Relaxed structures: CuBSe2

A uniaxial stress strained CuBSe2 along [110]. Positive strain is tensile. The atoms and the rest of the lattice relaxed, so that the only stress is the imposed one.

CuBSe2 (I-42d), relaxed in MS-PBEl (VASP):
{"group": "I-42d", "cell": {"a": 5.286, "c": 9.702}, "sites": [["B", "4b", 0, 0, 0.5], ["Cu", "4a", 0, 0, 0], ["Se", "8d", 0.2038, 0.75, 0.625]]}

CuBSe2 (I-42d), -3% uniaxial strain along [110], relaxed in r2SCAN (our DFT code):
{"group": "Fdd2", "cell": {"a": 7.252, "b": 7.473, "c": 9.829}, "sites": [["B", "8a", 0, 0, 0.4998], ["Cu", "8a", 0, 0, 0.0025], ["Se", "16b", 0.0215, 0.2267, 0.6238]]}

CuBSe2 (I-42d), -3% uniaxial strain along [110], relaxed in PBEsol (our DFT code):
{"group": "Fdd2", "cell": {"a": 7.186, "b": 7.407, "c": 9.804}, "sites": [["B", "8a", 0, 0, 0.4999], ["Cu", "8a", 0, 0, 0.0027], ["Se", "16b", 0.021, 0.2274, 0.6237]]}

CuBSe2 (I-42d), -3% uniaxial strain along [110], relaxed in MS-PBEl (VASP):
{"group": "Fdd2", "cell": {"a": 7.251, "b": 7.472, "c": 9.862}, "sites": [["B", "8a", 0, 0, 0.4998], ["Cu", "8a", 0, 0, 0.0026], ["Se", "16b", 0.0215, 0.2268, 0.6238]]}

CuBSe2 (I-42d), -1.5% uniaxial strain along [110], relaxed in r2SCAN (our DFT code):
{"group": "Fdd2", "cell": {"a": 7.364, "b": 7.474, "c": 9.752}, "sites": [["B", "8a", 0, 0, 0.5], ["Cu", "8a", 0, 0, 0.0011], ["Se", "16b", 0.0224, 0.2268, 0.6244]]}

CuBSe2 (I-42d), -1.5% uniaxial strain along [110], relaxed in PBEsol (our DFT code):
{"group": "Fdd2", "cell": {"a": 7.297, "b": 7.407, "c": 9.725}, "sites": [["B", "8a", 0, 0, 0.5], ["Cu", "8a", 0, 0, 0.0012], ["Se", "16b", 0.0217, 0.2275, 0.6244]]}

CuBSe2 (I-42d), -1.5% uniaxial strain along [110], relaxed in MS-PBEl (VASP):
{"group": "Fdd2", "cell": {"a": 7.363, "b": 7.474, "c": 9.78}, "sites": [["B", "8a", 0, 0, 0.4998], ["Cu", "8a", 0, 0, 0.0014], ["Se", "16b", 0.0222, 0.2268, 0.6244]]}

CuBSe2 (I-42d), +1.5% uniaxial strain along [110], relaxed in r2SCAN (our DFT code):
{"group": "Fdd2", "cell": {"a": 7.48, "b": 7.588, "c": 9.593}, "sites": [["B", "8a", 0, 0, 0.7501], ["Cu", "8a", 0, 0, 0.2508], ["Se", "16b", 0.0232, 0.2261, 0.8745]]}

CuBSe2 (I-42d), +1.5% uniaxial strain along [110], relaxed in PBEsol (our DFT code):
{"group": "Fdd2", "cell": {"a": 7.411, "b": 7.52, "c": 9.562}, "sites": [["B", "8a", 0, 0, 0.7502], ["Cu", "8a", 0, 0, 0.2509], ["Se", "16b", 0.0224, 0.227, 0.8745]]}

CuBSe2 (I-42d), +1.5% uniaxial strain along [110], relaxed in MS-PBEl (VASP):
{"group": "Fdd2", "cell": {"a": 7.477, "b": 7.587, "c": 9.629}, "sites": [["B", "8a", 0, 0, 0.75], ["Cu", "8a", 0, 0, 0.2511], ["Se", "16b", 0.0231, 0.2262, 0.8745]]}

CuBSe2 (I-42d), +3% uniaxial strain along [110], relaxed in r2SCAN (our DFT code):
{"group": "Fdd2", "cell": {"a": 7.484, "b": 7.7, "c": 9.509}, "sites": [["B", "8a", 0, 0, 0.7504], ["Cu", "8a", 0, 0, 0.2514], ["Se", "16b", 0.0234, 0.2254, 0.8741]]}

CuBSe2 (I-42d), +3% uniaxial strain along [110], relaxed in PBEsol (our DFT code):
{"group": "Fdd2", "cell": {"a": 7.415, "b": 7.631, "c": 9.477}, "sites": [["B", "8a", 0, 0, 0.7505], ["Cu", "8a", 0, 0, 0.2516], ["Se", "16b", 0.0225, 0.2264, 0.874]]}

CuBSe2 (I-42d), +3% uniaxial strain along [110], relaxed in MS-PBEl (VASP):
{"group": "Fdd2", "cell": {"a": 7.481, "b": 7.699, "c": 9.545}, "sites": [["B", "8a", 0, 0, 0.7498], ["Cu", "8a", 0, 0, 0.2525], ["Se", "16b", 0.0231, 0.2253, 0.8738]]}

CuBSe2 (I-42d), +3% uniaxial strain along [110], other dimensions held, relaxed in r2SCAN (our DFT code):
{"group": "Fdd2", "cell": {"a": 7.476, "b": 7.7, "c": 9.673}, "sites": [["B", "8a", 0, 0, 0.7503], ["Cu", "8a", 0, 0, 0.2515], ["Se", "16b", 0.0232, 0.2255, 0.8741]]}

CuBSe2 (I-42d), +3% uniaxial strain along [110], other dimensions held, relaxed in PBEsol (our DFT code):
{"group": "Fdd2", "cell": {"a": 7.409, "b": 7.631, "c": 9.645}, "sites": [["B", "8a", 0, 0, 0.7503], ["Cu", "8a", 0, 0, 0.2516], ["Se", "16b", 0.0223, 0.2265, 0.874]]}

CuBSe2 (I-42d), +3% uniaxial strain along [110], other dimensions held, relaxed in MS-PBEl (VASP):
{"group": "Fdd2", "cell": {"a": 7.475, "b": 7.699, "c": 9.702}, "sites": [["B", "8a", 0, 0, 0.7502], ["Cu", "8a", 0, 0, 0.2516], ["Se", "16b", 0.0231, 0.2256, 0.8741]]}
